Crystal record: Rb2V6O13 (C2/m)

The starting structure is that of Rb2Ti6O13 (C2/m), with Ti replaced by V.

Method
VASP relaxed the atoms and the lattice in PBE+U, with PBE PAW potentials (O, V_pv, Rb_sv), a 520 eV cutoff, Gaussian smearing of 0.05 eV, U = 3.25 eV on V d and 6×6×3 k-points along the computed cell's own vectors. r2SCAN was run once at that geometry, with no U, from the same starting spins. The spins are collinear and spin–orbit coupling is left out, so no moment has an orbital part. An atom's moment is the part within a sphere round it, so the atoms' moments needn't add up to the cell's. In a test, such moments on V to Ni lay typically 0.2 to 0.4 μB from measured ordered moments. In a test, a search of spin orders like the one below ended with antiparallel spins for three in four known antiferromagnets, and with parallel ones for seven in eight ferromagnets.

Computing times, on virtual CPUs of a shared Intel Xeon server
Method | k-points | Work | Runs | Total CPU time
PBE+U (VASP) | 6×6×3 | 1 cell of 21 atoms, relaxed | 5 | 5.5 h
r2SCAN (VASP) | 6×6×3 | 1 cell of 21 atoms, fixed geometry | 1 | 1.8 h
A total includes any relaxation, mostly from another method's geometry, and further runs for band edges, spin states, other properties or references, whose cells and meshes can differ.

The PBE+U formation energy is against the pure elements, each relaxed by the same method but with no U on V. It includes the fitted corrections of Wang et al. (2021) that the Materials Project uses: −0.687 eV for each O and −1.700 eV for each V. In a test on known compounds, such values lay typically 0.05 eV per atom from measured enthalpies, and over 0.18 in one case of ten. It doesn't show whether the crystal is stable against other compounds.

Structure
The crystal is monoclinic, C2/m (No. 12), with a = 15.908 Å, b = 3.895 Å, c = 9.073 Å, β = 100.4°. These and the sites are of the conventional cell, and the computed one has 21 atoms.

Element | Site | Position | Spin moment in PBE+U (μB) | Spin moment in r2SCAN (μB)
O | 2a | 0, 0, 0 | −0.26 | −0.21
O | 4i | 0.2346, 0, 0.2405 | −0.01 | 0.00
O | 4i | 0.0800, 0, 0.2861 | −0.08 | −0.10
O | 4i | 0.2961, 0, 0.5757 | −0.02 | 0.00
O | 4i | 0.1373, 0, 0.6084 | −0.08 | −0.09
O | 4i | 0.6400, 0, 0.1035 | −0.06 | −0.04
O | 4i | 0.8266, 0, 0.0863 | −0.11 | −0.13
V | 4i | 0.1124, 0, 0.1011 | 1.24 | 1.25
V | 4i | 0.1766, 0, 0.4417 | 1.05 | 0.99
V | 4i | 0.7597, 0, 0.2151 | 1.10 | 1.08
Rb | 4i | 0.4519, 0, 0.2514 | 0.00 | 0.00

Results
Net spin moment of the 21-atom cell: PBE+U gives 6.00 μB, r2SCAN gives 6.00 μB
Formation energy: PBE+U gives −2.441 eV/atom
Volume: PBE+U gives 13.16 Å³ per atom

In PBE+U the state given has parallel spins, and a gap at the computed k-points. Its spins started with sizes of 3 μB on V. The crystal was first relaxed from a start with parallel spins, and two other patterns of signs were then tried at that geometry. The first state is the one given. The nearest other had antiparallel spins that cancel, and lay 2 meV per atom of V above it. So small a difference leaves the true order open. The relaxation kept the symmetry of the atoms and their starting spins. Any distortions of under 0.02 Å were then averaged out.